Tetragonal WRuNi2 from first principles

The starting structure is a calculated one from the Alexandria database (agm003183668).

How was it computed?
We optimised the atoms and lattice with plane-wave r2SCAN in our DFT code, keeping the symmetry. For comparison we relaxed it with PBEsol (our DFT code).

Computing times, on virtual CPUs of a shared AMD EPYC server
Method | k-points | One run
r2SCAN (our DFT code) | 13×13×13 | 80 s on 1 CPU
PBEsol (our DFT code) | 13×13×13 | 53 s on 1 CPU
r2SCAN+rVV10 (our DFT code) | 13×13×13 | 40 s on 1 CPU
HISS (our DFT code) | 11×11×11 | 86 s on 8 CPUs
HSE06 (our DFT code) | 11×11×11 | 80 s on 8 CPUs
RPA@r2SCAN (VASP) | n/a | not given
One run is the wall time to compute the 4-atom cell from scratch, at fixed geometry with those k-points, plus any analysis of its bands, orbitals and charges, which differs between methods. The RPA's time for a cell covers about twenty starts of its program, on the primitive cell and several k-meshes, which count as one run.

The properties listed below are for a state with no moment on Ni. The plasma energy is the unscreened one, from the bands' slopes on the Fermi surface, which was sampled on a fine grid of its own, and not on the k-mesh. It is not the plasmon's energy, which is shifted by transitions between bands. Among metals that have been measured, Drude fits to optical data mostly come within 10% of such values for simple and noble metals. They are up to about 40% lower for transition metals and their compounds, and lower still for strongly correlated ones. The mean over directions is a root mean square. Spin-orbit coupling can matter with W: in tests on metals with 5d elements, it lowered the plasma energy by 5% typically and 17% at most. The resistivity is only the part that phonons cause in a perfect, ordered crystal, by the Boltzmann equation with harmonic phonons and no thermal expansion. In tests, half of 74 compounds measured 1.1 to 2 times r2SCAN's value, or 1.2 to 2.1 times PBEsol's, in part from their defects. A quarter measured more, carbides often several times as much, and a few about a third less than was computed. Spin-orbit coupling is left out, and can matter with W: in tests with Ta, W, Re, Ir and Pt, leaving it out put the resistivity 4 to 36% low. The mean over directions is the inverse of the mean conductivity, and is near a polycrystal's value.

Where are the atoms?
The crystal is tetragonal (I-4m2). Its primitive cell in JSON:
{"lattice_angstrom": [[-1.8497, 1.8497, 3.6702], [1.8497, -1.8497, 3.6702], [1.8497, 1.8497, -3.6702]], "species": ["Ni", "Ni", "Ru", "W"], "fractional": [[0.5, 0.5, 0.0], [0.25, 0.75, 0.5], [0.75, 0.25, 0.5], [0.0, 0.0, 0.0]]}

What does the calculation predict?
Property | r2SCAN | PBEsol
Formation energy (eV/atom) | −0.022 | −0.061
Volume per atom (Å³) | 12.56 | 12.43
Resistivity from phonons at 300 K (mean over directions), in μΩ cm | 19.4 | 20.4
Drude plasma energy (mean over directions), in eV | 4.52 | 4.38

It has no band gap in r2SCAN, and the states at the Fermi level are mainly Ni d and Ru d. It has none in HISS or HSE06 either.

What is known of its stability?
At 0 K, r2SCAN finds no imaginary vibration in a supercell of 500 atoms. The RPA's numerical error is about 5 meV per atom in a crystal with a clear gap and 15 in one without, or at times three times that, so it doesn't resolve smaller differences. Its formation energies count from magnetic elements whose own energies can be 0.1 to 0.2 eV per atom off. In RPA@r2SCAN (VASP), at the r2SCAN geometry, this crystal's formation energy from the elements is −0.006 eV/atom.